Relaxed structures: TiMoRu3Ni3

In TiMoRu3Ni3, every Ni atom was replaced by Co or Ir. Each began in the structure of TiMoRu3Ni3, and the atoms and the lattice relaxed within its symmetry.

TiMoRu3Ni3 (P4mm), relaxed in rVV10 (VASP):
{"group": "P4mm", "cell": {"a": 3.781, "c": 7.52}, "sites": [["Mo", "1a", 0, 0, 0.5022], ["Ni", "1b", 0.5, 0.5, 0.5092], ["Ni", "2c", 0, 0.5, 0.7426], ["Ru", "1b", 0.5, 0.5, 0.9838], ["Ru", "2c", 0, 0.5, 0.264], ["Ti", "1a", 0, 0, 0.9916]]}

TiMoRu3Ni3 (P4mm), relaxed in revTPSS (VASP):
{"group": "P4mm", "cell": {"a": 3.707, "c": 7.393}, "sites": [["Mo", "1a", 0, 0, 0.5028], ["Ni", "1b", 0.5, 0.5, 0.5094], ["Ni", "2c", 0, 0.5, 0.7424], ["Ru", "1b", 0.5, 0.5, 0.9839], ["Ru", "2c", 0, 0.5, 0.2639], ["Ti", "1a", 0, 0, 0.9913]]}

TiMoRu3Ni3 (P4mm), relaxed in mBEEF (VASP):
{"group": "P4mm", "cell": {"a": 3.714, "c": 7.353}, "sites": [["Mo", "1a", 0, 0, 0.5002], ["Ni", "1b", 0.5, 0.5, 0.5091], ["Ni", "2c", 0, 0.5, 0.7415], ["Ru", "1b", 0.5, 0.5, 0.9838], ["Ru", "2c", 0, 0.5, 0.266], ["Ti", "1a", 0, 0, 0.9917]]}

TiMoRu3Ni3 (P4mm), relaxed in LDA (SIESTA):
{"group": "P4mm", "cell": {"a": 3.685, "c": 7.304}, "sites": [["Mo", "1a", 0, 0, 0.5045], ["Ni", "1b", 0.5, 0.5, 0.511], ["Ni", "2c", 0, 0.5, 0.7418], ["Ru", "1b", 0.5, 0.5, 0.9824], ["Ru", "2c", 0, 0.5, 0.2644], ["Ti", "1a", 0, 0, 0.9896]]}

TiMoRu3Co3 (P4mm), relaxed in rVV10 (VASP):
{"group": "P4mm", "cell": {"a": 3.754, "c": 7.505}, "sites": [["Co", "1b", 0.5, 0.5, 0.5115], ["Co", "2c", 0, 0.5, 0.7417], ["Mo", "1a", 0, 0, 0.5119], ["Ru", "1b", 0.5, 0.5, 0.9836], ["Ru", "2c", 0, 0.5, 0.2614], ["Ti", "1a", 0, 0, 0.987]]}

TiMoRu3Co3 (P4mm), relaxed in revTPSS (VASP):
{"group": "P4mm", "cell": {"a": 3.685, "c": 7.385}, "sites": [["Co", "1b", 0.5, 0.5, 0.5115], ["Co", "2c", 0, 0.5, 0.7418], ["Mo", "1a", 0, 0, 0.5113], ["Ru", "1b", 0.5, 0.5, 0.9841], ["Ru", "2c", 0, 0.5, 0.2612], ["Ti", "1a", 0, 0, 0.9871]]}

TiMoRu3Co3 (P4mm), relaxed in mBEEF (VASP):
{"group": "P4mm", "cell": {"a": 3.678, "c": 7.366}, "sites": [["Co", "1b", 0.5, 0.5, 0.5113], ["Co", "2c", 0, 0.5, 0.7405], ["Mo", "1a", 0, 0, 0.5096], ["Ru", "1b", 0.5, 0.5, 0.9835], ["Ru", "2c", 0, 0.5, 0.2636], ["Ti", "1a", 0, 0, 0.9874]]}

TiMoRu3Ir3 (P4mm), relaxed in rVV10 (VASP):
{"group": "P4mm", "cell": {"a": 3.913, "c": 7.779}, "sites": [["Ir", "1b", 0.5, 0.5, 0.4989], ["Ir", "2c", 0, 0.5, 0.7504], ["Mo", "1a", 0, 0, 0.4918], ["Ru", "1b", 0.5, 0.5, 0.0024], ["Ru", "2c", 0, 0.5, 0.253], ["Ti", "1a", 0, 0, 0]]}

TiMoRu3Ir3 (P4mm), relaxed in revTPSS (VASP):
{"group": "P4mm", "cell": {"a": 3.836, "c": 7.638}, "sites": [["Ir", "1b", 0.5, 0.5, 0.4993], ["Ir", "2c", 0, 0.5, 0.7498], ["Mo", "1a", 0, 0, 0.4927], ["Ru", "1b", 0.5, 0.5, 0.0016], ["Ru", "2c", 0, 0.5, 0.2533], ["Ti", "1a", 0, 0, 0.0001]]}

TiMoRu3Ir3 (P4mm), relaxed in mBEEF (VASP):
{"group": "P4mm", "cell": {"a": 3.81, "c": 7.617}, "sites": [["Ir", "1b", 0.5, 0.5, 0.501], ["Ir", "2c", 0, 0.5, 0.7478], ["Mo", "1a", 0, 0, 0.4933], ["Ru", "1b", 0.5, 0.5, 0.9993], ["Ru", "2c", 0, 0.5, 0.2558], ["Ti", "1a", 0, 0, 0.9992]]}

TiMoRu3Ir3 (P4mm), relaxed in LDA (SIESTA):
{"group": "P4mm", "cell": {"a": 3.817, "c": 7.575}, "sites": [["Ir", "1b", 0.5, 0.5, 0.4989], ["Ir", "2c", 0, 0.5, 0.75], ["Mo", "1a", 0, 0, 0.4936], ["Ru", "1b", 0.5, 0.5, 0.0017], ["Ru", "2c", 0, 0.5, 0.253], ["Ti", "1a", 0, 0, 0.9999]]}

TiMoRu3Ir3 (P4mm), held on the lattice of TiMoRu3Ni3, relaxed in rVV10 (VASP):
{"group": "P4mm", "cell": {"a": 3.781, "c": 7.52}, "sites": [["Ir", "1b", 0.5, 0.5, 0.4983], ["Ir", "2c", 0, 0.5, 0.7519], ["Mo", "1a", 0, 0, 0.4927], ["Ru", "1b", 0.5, 0.5, 0.0029], ["Ru", "2c", 0, 0.5, 0.2501], ["Ti", "1a", 0, 0, 0.002]]}

TiMoRu3Ir3 (P4mm), held on the lattice of TiMoRu3Ni3, relaxed in revTPSS (VASP):
{"group": "P4mm", "cell": {"a": 3.708, "c": 7.393}, "sites": [["Ir", "1b", 0.5, 0.5, 0.4986], ["Ir", "2c", 0, 0.5, 0.7515], ["Mo", "1a", 0, 0, 0.4932], ["Ru", "1b", 0.5, 0.5, 0.0025], ["Ru", "2c", 0, 0.5, 0.2503], ["Ti", "1a", 0, 0, 0.0019]]}

TiMoRu3Ir3 (P4mm), held on the lattice of TiMoRu3Ni3, relaxed in mBEEF (VASP):
{"group": "P4mm", "cell": {"a": 3.713, "c": 7.354}, "sites": [["Ir", "1b", 0.5, 0.5, 0.5], ["Ir", "2c", 0, 0.5, 0.7497], ["Mo", "1a", 0, 0, 0.4936], ["Ru", "1b", 0.5, 0.5, 0.0008], ["Ru", "2c", 0, 0.5, 0.2525], ["Ti", "1a", 0, 0, 0.0012]]}
